Relaxed structures: HfTiO4

In HfTiO4, every Ti atom was replaced by Si, Ge or Zr. Each began in the structure of HfTiO4, and the atoms and the lattice relaxed within its symmetry.

HfTiO4 (R-3m), unstable to distortion according to a learned potential, relaxed in revTPSS (VASP):
{"group": "R-3m", "cell": {"a": 3.512, "c": 16.943}, "sites": [["Hf", "3a", 0, 0, 0], ["O", "6c", 0, 0, 0.1288], ["O", "6c", 0, 0, 0.3776], ["Ti", "3b", 0, 0, 0.5]]}

HfSiO4 (R-3m), unstable to distortion according to a learned potential, relaxed in revTPSS (VASP):
{"group": "R-3m", "cell": {"a": 3.539, "c": 15.489}, "sites": [["Hf", "3a", 0, 0, 0], ["O", "6c", 0, 0, 0.1366], ["O", "6c", 0, 0, 0.3836], ["Si", "3b", 0, 0, 0.5]]}

HfGeO4 (R-3m), unstable to distortion according to a learned potential, relaxed in revTPSS (VASP):
{"group": "R-3m", "cell": {"a": 3.427, "c": 17.746}, "sites": [["Ge", "3b", 0, 0, 0.5], ["Hf", "3a", 0, 0, 0], ["O", "6c", 0, 0, 0.1279], ["O", "6c", 0, 0, 0.3792]]}

HfZrO4 (R-3m), unstable to distortion according to a learned potential, relaxed in revTPSS (VASP):
{"group": "R-3m", "cell": {"a": 3.589, "c": 17.579}, "sites": [["Hf", "3a", 0, 0, 0], ["O", "6c", 0, 0, 0.1241], ["O", "6c", 0, 0, 0.3741], ["Zr", "3b", 0, 0, 0.5]]}

HfGeO4 (R-3m), held on the lattice of HfTiO4, relaxed in r2SCAN (VASP):
{"group": "R-3m", "cell": {"a": 3.5, "c": 16.878}, "sites": [["Ge", "3b", 0, 0, 0.5], ["Hf", "3a", 0, 0, 0], ["O", "6c", 0, 0, 0.1296], ["O", "6c", 0, 0, 0.3794]]}

HfGeO4 (R-3m), held on the lattice of HfTiO4, relaxed in PBEsol (ABINIT):
{"group": "R-3m", "cell": {"a": 3.489, "c": 16.772}, "sites": [["Ge", "3b", 0, 0, 0.5], ["Hf", "3a", 0, 0, 0], ["O", "6c", 0, 0, 0.1297], ["O", "6c", 0, 0, 0.3792]]}

HfGeO4 (R-3m), held on the lattice of HfTiO4, relaxed in revTPSS (VASP):
{"group": "R-3m", "cell": {"a": 3.513, "c": 16.942}, "sites": [["Ge", "3b", 0, 0, 0.5], ["Hf", "3a", 0, 0, 0], ["O", "6c", 0, 0, 0.1296], ["O", "6c", 0, 0, 0.379]]}
